Crystal record: CdNiS2 (R3m)

This crystal was modelled from CdMnTe2 (R3m) by replacing Te by S, then replacing Mn by Ni.

Method
Quantum ESPRESSO relaxed the cell in PBE, with GBRV 1.5 ultrasoft PBE pseudopotentials, cutoffs of 45 Ry for the orbitals and 360 Ry for the density, and Gaussian smearing of 0.1 eV. That geometry also served for r2SCAN (VASP). A copy was also relaxed with the machine-learned potential PET-OMat-S.

Computing times, on virtual CPUs of a shared server
Method | k-points | One run
PBE (Quantum ESPRESSO) | 11×11×11 | 2.6 min on 8 CPUs
r2SCAN (VASP) | 11×11×11 | not given
PET-OMat-S | n/a | under 1 s on 1 CPU
One run is the wall time to compute the 4-atom cell from scratch, at fixed geometry with those k-points, plus any analysis of its bands, orbitals and charges, which differs between methods.

The density of states is a broadened average over interpolated bands, and can be 20% or more from the value at the Fermi level itself. The formation energy's elemental references include the S8 molecule. The Fermi velocity is from interpolated bands, which at times puts it 10 to 20% too low. Bulk CdNiS2 was computed with parallel spins. At its relaxed geometry under PBE, one antiparallel start ends within 15 meV per magnetic atom, so the true order is left open.

Structure
The crystal is trigonal (R3m). Its primitive cell in extended XYZ format, in Å:
4
Lattice="-1.9384 -3.3575 0 -1.9384 3.3575 0 1.9384 1.1192 -6.3942" pbc="T T T"
Ni -1.938 -1.119 -3.113
Cd 0 0 -0.093
S 0 0 -2.633
S 0 2.238 -5.35

Properties
Property | Method and value
Formation energy (eV/atom) | PBE gives −0.314, PET-OMat-S gives −0.326
Spin moment per atom (μB) | PBE gives 0.31, r2SCAN gives 0.44
Volume per atom (Å³) | PBE gives 20.81, PET-OMat-S gives 20.43
Bulk modulus (GPa) | PET-OMat-S gives 66
Density of states at E_F (states/eV per atom) | PBE gives 0.73, r2SCAN gives 0.43
Highest phonon at Γ (cm⁻¹) | PET-OMat-S gives 334
Mean Fermi velocity (10⁵ m/s) | PBE gives 3.0, r2SCAN gives 3.2

It has no band gap in PBE, and the states at the Fermi level are mainly Ni d and S p.

Stability
At 0 K, local-orbital PBE in the program SIESTA finds no imaginary vibration at the zone centre.